Relaxed structures: In3Al4P6As

In In3Al4P6As, every Al atom was replaced by B or Ga. Each began in the structure of In3Al4P6As, and the atoms and the lattice relaxed within its symmetry.

In3Al4P6As (R3m), relaxed in r2SCAN:
{"group": "R3m", "cell": {"a": 4.021, "c": 69.07}, "sites": [["Al", "3a", 0, 0, 0.2819], ["Al", "3a", 0, 0, 0.4302], ["Al", "3a", 0, 0, 0.5703], ["Al", "3a", 0, 0, 0.8587], ["As", "3a", 0, 0, 0.9604], ["In", "3a", 0, 0, 0.1442], ["In", "3a", 0, 0, 0.7156], ["In", "3a", 0, 0, 0.9985], ["P", "3a", 0, 0, 0.1072], ["P", "3a", 0, 0, 0.2476], ["P", "3a", 0, 0, 0.396], ["P", "3a", 0, 0, 0.5359], ["P", "3a", 0, 0, 0.6789], ["P", "3a", 0, 0, 0.8246]]}

In3Al4P6As (R3m), relaxed in PBEsol:
{"group": "R3m", "cell": {"a": 4.011, "c": 68.808}, "sites": [["Al", "3a", 0, 0, 0.282], ["Al", "3a", 0, 0, 0.4302], ["Al", "3a", 0, 0, 0.5703], ["Al", "3a", 0, 0, 0.8587], ["As", "3a", 0, 0, 0.9605], ["In", "3a", 0, 0, 0.1442], ["In", "3a", 0, 0, 0.7157], ["In", "3a", 0, 0, 0.9986], ["P", "3a", 0, 0, 0.1072], ["P", "3a", 0, 0, 0.2475], ["P", "3a", 0, 0, 0.396], ["P", "3a", 0, 0, 0.5358], ["P", "3a", 0, 0, 0.6789], ["P", "3a", 0, 0, 0.8245]]}

In3B4P6As (R3m), relaxed in PBEsol:
{"group": "R3m", "cell": {"a": 3.557, "c": 65.096}, "sites": [["As", "3a", 0, 0, 0.9514], ["B", "3a", 0, 0, 0.2748], ["B", "3a", 0, 0, 0.4322], ["B", "3a", 0, 0, 0.569], ["B", "3a", 0, 0, 0.863], ["In", "3a", 0, 0, 0.1466], ["In", "3a", 0, 0, 0.716], ["In", "3a", 0, 0, 0.9915], ["P", "3a", 0, 0, 0.108], ["P", "3a", 0, 0, 0.2447], ["P", "3a", 0, 0, 0.4025], ["P", "3a", 0, 0, 0.5389], ["P", "3a", 0, 0, 0.6782], ["P", "3a", 0, 0, 0.8332]]}

In3Ga4P6As (R3m), relaxed in PBEsol:
{"group": "R3m", "cell": {"a": 3.999, "c": 68.834}, "sites": [["As", "3a", 0, 0, 0.9604], ["Ga", "3a", 0, 0, 0.2817], ["Ga", "3a", 0, 0, 0.4301], ["Ga", "3a", 0, 0, 0.5703], ["Ga", "3a", 0, 0, 0.8588], ["In", "3a", 0, 0, 0.1443], ["In", "3a", 0, 0, 0.7156], ["In", "3a", 0, 0, 0.9985], ["P", "3a", 0, 0, 0.1073], ["P", "3a", 0, 0, 0.2475], ["P", "3a", 0, 0, 0.396], ["P", "3a", 0, 0, 0.536], ["P", "3a", 0, 0, 0.6789], ["P", "3a", 0, 0, 0.8246]]}

In3Ga4P6As (R3m), held on the lattice of In3Al4P6As, relaxed in r2SCAN:
{"group": "R3m", "cell": {"a": 4.021, "c": 69.07}, "sites": [["As", "3a", 0, 0, 0.0397], ["Ga", "3a", 0, 0, 0.1412], ["Ga", "3a", 0, 0, 0.4297], ["Ga", "3a", 0, 0, 0.5699], ["Ga", "3a", 0, 0, 0.7183], ["In", "3a", 0, 0, 0.0016], ["In", "3a", 0, 0, 0.2843], ["In", "3a", 0, 0, 0.8557], ["P", "3a", 0, 0, 0.1753], ["P", "3a", 0, 0, 0.3211], ["P", "3a", 0, 0, 0.464], ["P", "3a", 0, 0, 0.604], ["P", "3a", 0, 0, 0.7525], ["P", "3a", 0, 0, 0.8927]]}

In3Ga4P6As (R3m), held on the lattice of In3Al4P6As, relaxed in PBEsol:
{"group": "R3m", "cell": {"a": 4.011, "c": 68.808}, "sites": [["As", "3a", 0, 0, 0.9604], ["Ga", "3a", 0, 0, 0.2818], ["Ga", "3a", 0, 0, 0.4301], ["Ga", "3a", 0, 0, 0.5703], ["Ga", "3a", 0, 0, 0.8588], ["In", "3a", 0, 0, 0.1443], ["In", "3a", 0, 0, 0.7157], ["In", "3a", 0, 0, 0.9985], ["P", "3a", 0, 0, 0.1073], ["P", "3a", 0, 0, 0.2475], ["P", "3a", 0, 0, 0.396], ["P", "3a", 0, 0, 0.5359], ["P", "3a", 0, 0, 0.6789], ["P", "3a", 0, 0, 0.8246]]}
